Relaxed structures: InSbTe3

The In and Sb atoms of InSbTe3 were arranged in different patterns on the sites that they share. All patterns used one cell of 10 atoms with 4 of these sites, and the atoms and the lattice relaxed.

InSbTe3 (Cmc21), unstable to distortion according to a learned potential, relaxed in r2SCAN+D3(BJ) (VASP):
{"group": "Cmc2_1", "cell": {"a": 4.26, "b": 21.126, "c": 7.238}, "sites": [["In", "4a", 0, 0.1583, 0.5071], ["Sb", "4a", 0, 0.3485, 0.5071], ["Te", "4a", 0, 0.0754, 0.1728], ["Te", "4a", 0, 0.2519, 0.8489], ["Te", "4a", 0, 0.4193, 0.1652]]}

InSbTe3 (Cmm2), unstable to distortion according to a learned potential, relaxed in r2SCAN+D3(BJ) (VASP):
{"group": "Cmm2", "cell": {"a": 4.239, "b": 21.115, "c": 7.259}, "sites": [["In", "4e", 0, 0.096, 0.4904], ["Sb", "4e", 0, 0.4042, 0.9916], ["Te", "2a", 0, 0, 0.1657], ["Te", "2b", 0, 0.5, 0.6392], ["Te", "4e", 0, 0.175, 0.8259], ["Te", "4e", 0, 0.3286, 0.3242]]}

InSbTe3 (Cmm2), unstable to distortion according to a learned potential, relaxed in rev-vdW-DF2 (VASP):
{"group": "Cmm2", "cell": {"a": 4.285, "b": 20.857, "c": 7.259}, "sites": [["In", "4e", 0, 0.0988, 0.4917], ["Sb", "4e", 0, 0.403, 0.9897], ["Te", "2a", 0, 0, 0.1615], ["Te", "2b", 0, 0.5, 0.6372], ["Te", "4e", 0, 0.18, 0.8297], ["Te", "4e", 0, 0.3244, 0.3241]]}

InSbTe3 (Cm), relaxed in r2SCAN+D3(BJ) (VASP):
{"group": "Cm", "cell": {"a": 7.374, "b": 4.26, "c": 10.612, "beta": 103.42}, "sites": [["In", "2a", 0.1925, 0.5, 0.2991], ["Sb", "2a", 0.3212, 0.5, 0.6874], ["Te", "2a", 0.0417, 0.5, 0.8486], ["Te", "2a", 0.0886, 0, 0.4892], ["Te", "2a", 0.3109, 0, 0.1547]]}

InSbTe3 (Cm), relaxed in rev-vdW-DF2 (VASP):
{"group": "Cm", "cell": {"a": 7.414, "b": 4.284, "c": 10.468, "beta": 103.69}, "sites": [["In", "2a", 0.3085, 0, 0.705], ["Sb", "2a", 0.1776, 0, 0.3084], ["Te", "2a", 0.1923, 0.5, 0.8561], ["Te", "2a", 0.4114, 0.5, 0.5099], ["Te", "2a", 0.4552, 0, 0.1415]]}
